Relaxed structures: IrRh2In4

Films of IrRh2In4 with (10-11) faces were cut to different thicknesses. Each has the bulk's composition, and bare surfaces. Indices refer to the conventional cell of the ordered crystal (R-3m). The in-plane lattice was held at the bulk's, and all atoms relaxed.

IrRh2In4 (R-3m), relaxed in PBEsol:
{"group": "R-3m", "cell": {"a": 4.493, "c": 21.725}, "sites": [["In", "6c", 0, 0, 0.1291], ["In", "6c", 0, 0, 0.3805], ["Ir", "3a", 0, 0, 0], ["Rh", "6c", 0, 0, 0.254]]}

The (10-11) surface of IrRh2In4 (R-3m), 3.8 Å film, relaxed in r2SCAN:
7
Lattice="7.7369 0.0028 0 -1.3182 4.3169 0 0 0 15.9146" pbc="T T F"
In 5.648 4.084 6.391
In 3.845 1.174 7.17
Rh 1.359 0.415 7.758
Ir 6.418 1.96 7.957
Rh 3.74 3.502 8.157
In 1.253 2.742 8.745
In 5.869 4.152 9.524

The (10-11) surface of IrRh2In4 (R-3m), 3.8 Å film, relaxed in PBEsol:
7
Lattice="7.6921 -0.0001 0 -1.3122 4.2971 0 0 0 15.9146" pbc="T T F"
In 5.569 4.049 6.373
In 3.806 1.162 7.234
Rh 1.312 0.401 7.714
Ir 6.38 1.948 7.957
Rh 3.756 3.496 8.201
In 1.262 2.734 8.681
In 5.879 4.144 9.541

The (10-11) surface of IrRh2In4 (R-3m), 7.7 Å film, relaxed in r2SCAN:
14
Lattice="7.7369 0.0028 0 -1.3182 4.3169 0 0 0 19.7447" pbc="T T F"
In 5.316 3.983 6.52
Rh 1.32 0.403 7.197
In 3.835 1.171 7.464
Ir 6.436 1.965 7.924
In 1.321 2.763 8.417
Rh 3.916 3.555 8.878
In 0.088 0.027 9.48
In 5.01 1.53 10.265
Rh -0.136 2.318 10.867
In 2.459 3.111 11.327
Ir 5.08 3.911 11.821
In 1.263 0.386 12.281
Rh 3.778 1.154 12.548
In 6.201 1.893 13.224

The (10-11) surface of IrRh2In4 (R-3m), 7.7 Å film, relaxed in PBEsol:
14
Lattice="7.6921 -0.0001 0 -1.3122 4.2971 0 0 0 19.7447" pbc="T T F"
In 5.271 3.959 6.521
Rh 1.299 0.397 7.211
In 3.809 1.163 7.464
Ir 6.408 1.957 7.934
In 1.32 2.752 8.428
Rh 3.902 3.54 8.876
In 0.093 0.028 9.488
In 4.975 1.519 10.257
Rh -0.146 2.304 10.869
In 2.435 3.093 11.317
Ir 5.04 3.888 11.81
In 1.259 0.385 12.281
Rh 3.769 1.151 12.534
In 6.177 1.886 13.223

The (10-11) surface of IrRh2In4 (R-3m), 11.5 Å film, relaxed in r2SCAN:
21
Lattice="7.7369 0.0028 0 -1.3182 4.3169 0 0 0 23.5748" pbc="T T F"
In 5.3 3.978 6.507
Rh 1.317 0.402 7.171
In 3.837 1.172 7.477
Ir 6.423 1.961 7.921
In 1.317 2.762 8.347
Rh 3.918 3.556 8.885
In 0.116 0.036 9.461
In 5.05 1.542 10.299
Rh -0.113 2.325 10.863
In 2.446 3.107 11.225
Ir 5.099 3.917 11.787
In 1.333 0.407 12.35
Rh 3.892 1.188 12.712
In 6.465 1.974 13.276
In 3.663 3.478 14.114
Rh 6.28 4.277 14.69
In 2.462 0.752 15.227
Ir 5.093 1.555 15.654
In -0.058 2.342 16.098
Rh 2.462 3.112 16.404
In 4.898 3.855 17.067

The (10-11) surface of IrRh2In4 (R-3m), 11.5 Å film, relaxed in PBEsol:
21
Lattice="7.6921 -0.0001 0 -1.3122 4.2971 0 0 0 23.5748" pbc="T T F"
In 5.26 3.955 6.523
Rh 1.301 0.397 7.191
In 3.817 1.166 7.483
Ir 6.399 1.954 7.942
In 1.323 2.753 8.363
Rh 3.907 3.542 8.895
In 0.125 0.038 9.476
In 5.013 1.531 10.3
Rh -0.122 2.312 10.871
In 2.428 3.09 11.222
Ir 5.068 3.896 11.787
In 1.328 0.406 12.353
Rh 3.878 1.184 12.704
In 6.435 1.965 13.275
In 3.631 3.458 14.099
Rh 6.228 4.251 14.68
In 2.433 0.743 15.212
Ir 5.048 1.542 15.633
In -0.061 2.33 16.092
Rh 2.455 3.098 16.384
In 4.876 3.838 17.052
